Relaxed structures: BiNbO4

Films of BiNbO4 were cut with (001) or (101) faces. Each has the bulk's composition, and bare surfaces. Indices refer to the conventional cell of the ordered crystal (I41/a). The in-plane lattice was held at the bulk's, and all atoms relaxed.

BiNbO4 (I41/a), relaxed in r2SCAN+rVV10:
{"group": "I4_1/a", "origin": 2, "cell": {"a": 5.306, "c": 11.269}, "sites": [["Bi", "4b", 0, 0.25, 0.625], ["Nb", "4a", 0, 0.25, 0.125], ["O", "16f", 0.1726, 0.0067, 0.2137]]}

The (001) surface of BiNbO4 (I41/a), 8.4 Å film, relaxed in HSE06:
18
Lattice="5.3116 0 0 0 5.3116 0 0 0 20.631" pbc="T T F"
O 4.368 1.138 6.599
O 0.943 4.173 6.599
Nb 0 0 7.603
Bi 2.656 2.656 7.56
O 1.373 1.041 8.506
O 3.939 4.271 8.506
O 4.03 1.725 9.325
O 1.282 3.587 9.325
Bi 2.656 0 10.316
Nb 0 2.656 10.316
O 0.931 1.374 11.306
O 4.381 3.938 11.306
O 3.696 1.283 12.125
O 1.615 4.029 12.125
Nb 2.656 2.656 13.028
Bi 0 0 13.071
O 1.518 1.712 14.032
O 3.794 3.599 14.032

The (001) surface of BiNbO4 (I41/a), 8.4 Å film, relaxed in PBEsol:
18
Lattice="5.3061 0 0 0 5.3061 0 0 0 20.631" pbc="T T F"
O 4.347 1.126 6.614
O 0.959 4.181 6.614
Nb 0 0 7.646
Bi 2.653 2.653 7.55
O 1.369 1.071 8.535
O 3.937 4.235 8.535
O 4.049 1.68 9.31
O 1.258 3.626 9.31
Bi 2.653 0 10.316
Nb 0 2.653 10.316
O 0.973 1.395 11.321
O 4.333 3.911 11.321
O 3.724 1.284 12.096
O 1.582 4.022 12.096
Nb 2.653 2.653 12.985
Bi 0 0 13.081
O 1.528 1.694 14.017
O 3.779 3.612 14.017

The (001) surface of BiNbO4 (I41/a), 8.4 Å film, relaxed in r2SCAN:
18
Lattice="5.3218 0 0 0 5.3218 0 0 0 20.631" pbc="T T F"
O 4.372 1.136 6.599
O 0.949 4.186 6.599
Bi 2.661 2.661 7.54
Nb 0 0 7.622
O 1.38 1.062 8.515
O 3.942 4.26 8.515
O 4.052 1.701 9.313
O 1.27 3.621 9.313
Bi 2.661 0 10.316
Nb 0 2.661 10.316
O 0.96 1.391 11.318
O 4.362 3.931 11.318
O 3.723 1.281 12.116
O 1.599 4.041 12.116
Nb 2.661 2.661 13.009
Bi 0 0 13.091
O 1.525 1.711 14.032
O 3.797 3.61 14.032

The (001) surface of BiNbO4 (I41/a), 8.4 Å film, relaxed in r2SCAN+rVV10:
18
Lattice="5.3048 0 0 0 5.3048 0 0 0 20.631" pbc="T T F"
O 4.354 1.128 6.611
O 0.951 4.177 6.611
Bi 2.652 2.652 7.536
Nb 0 0 7.643
O 1.377 1.072 8.528
O 3.927 4.232 8.528
O 4.05 1.677 9.309
O 1.255 3.628 9.309
Bi 2.652 0 10.316
Nb 0 2.652 10.316
O 0.975 1.397 11.322
O 4.33 3.907 11.322
O 3.725 1.275 12.103
O 1.58 4.03 12.103
Nb 2.652 2.652 12.988
Bi 0 0 13.095
O 1.524 1.702 14.02
O 3.78 3.603 14.02

The (101) surface of BiNbO4 (I41/a), 9.6 Å film, relaxed in HSE06:
24
Lattice="5.3116 0 0 -2.6558 6.2698 0 0 0 21.5071" pbc="T T F"
O 1.921 1.752 6.493
Bi 0.187 3.803 6.784
O 1.182 5.796 7.104
O -1.391 5.162 7.417
Nb 2.893 1.027 7.753
O 4.269 2.342 7.981
O 1.384 3.638 8.554
Nb 2.709 5 8.83
O 1.796 0.922 9.357
O 4.453 0.151 9.662
Bi 0.097 2.217 10.135
O -1.449 4.401 10.087
O 1.449 3.86 11.42
Bi -0.097 6.044 11.372
O 3.514 1.841 11.846
O 0.86 1.069 12.15
Nb 2.603 3.261 12.677
O -1.384 4.623 12.953
O 1.042 5.919 13.526
Nb -0.237 0.964 13.754
O 1.391 3.099 14.09
O 4.13 2.465 14.403
Bi -0.187 4.458 14.723
O 0.735 0.24 15.014

The (101) surface of BiNbO4 (I41/a), 9.6 Å film, relaxed in PBEsol:
24
Lattice="5.3061 0 0 -2.6531 6.2246 0 0 0 21.5071" pbc="T T F"
O 1.961 1.722 6.509
Bi 0.341 3.661 6.817
O 1.365 5.74 7.096
O -1.188 5.181 7.414
Nb 2.913 0.909 7.773
O 4.301 2.272 7.998
O 1.532 3.612 8.592
Nb 2.822 5.057 8.797
O 1.686 0.763 9.307
O 4.378 0.141 9.693
O -1.4 4.314 10.07
Bi 0.048 2.246 10.156
O 1.4 3.888 11.437
Bi -0.048 5.955 11.351
O 3.581 1.836 11.814
O 0.967 1.214 12.2
Nb 2.484 3.144 12.71
O -1.532 4.589 12.915
O 1.005 5.93 13.509
Nb -0.26 1.068 13.734
O 1.188 3.02 14.093
O 3.941 2.462 14.411
Bi -0.341 4.541 14.69
O 0.692 0.255 14.999

The (101) surface of BiNbO4 (I41/a), 9.6 Å film, relaxed in r2SCAN:
24
Lattice="5.3218 0 0 -2.6609 6.2662 0 0 0 21.5071" pbc="T T F"
O 1.892 1.744 6.488
Bi 0.214 3.762 6.776
O 1.219 5.786 7.096
O -1.349 5.182 7.424
Nb 2.884 0.999 7.749
O 4.263 2.336 7.977
O 1.416 3.619 8.552
Nb 2.735 5.001 8.829
O 1.781 0.884 9.359
O 4.444 0.138 9.678
O -1.433 4.377 10.102
Bi 0.077 2.23 10.154
O 1.433 3.879 11.405
Bi -0.077 6.026 11.353
O 3.539 1.853 11.829
O 0.88 1.106 12.148
Nb 2.587 3.256 12.679
O -1.416 4.638 12.955
O 1.059 5.921 13.53
Nb -0.223 0.992 13.758
O 1.349 3.074 14.083
O 4.102 2.47 14.411
Bi -0.214 4.494 14.731
O 0.768 0.246 15.02

The (101) surface of BiNbO4 (I41/a), 9.6 Å film, relaxed in r2SCAN+rVV10:
24
Lattice="5.3048 0 0 -2.6524 6.223 0 0 0 21.5071" pbc="T T F"
O 1.903 1.72 6.496
Bi 0.265 3.694 6.785
O 1.294 5.74 7.096
O -1.256 5.173 7.441
Nb 2.883 0.95 7.759
O 4.261 2.307 7.984
O 1.459 3.588 8.56
Nb 2.763 4.993 8.817
O 1.748 0.838 9.351
O 4.408 0.132 9.686
O -1.418 4.331 10.102
Bi 0.066 2.23 10.158
Bi -0.066 5.969 11.349
O 1.418 3.869 11.405
O 3.549 1.845 11.821
O 0.905 1.139 12.157
Nb 2.542 3.206 12.69
O -1.459 4.611 12.947
O 1.044 5.893 13.524
Nb -0.23 1.027 13.749
O 1.256 3.027 14.066
O 4.01 2.459 14.411
Bi -0.265 4.505 14.722
O 0.749 0.256 15.011
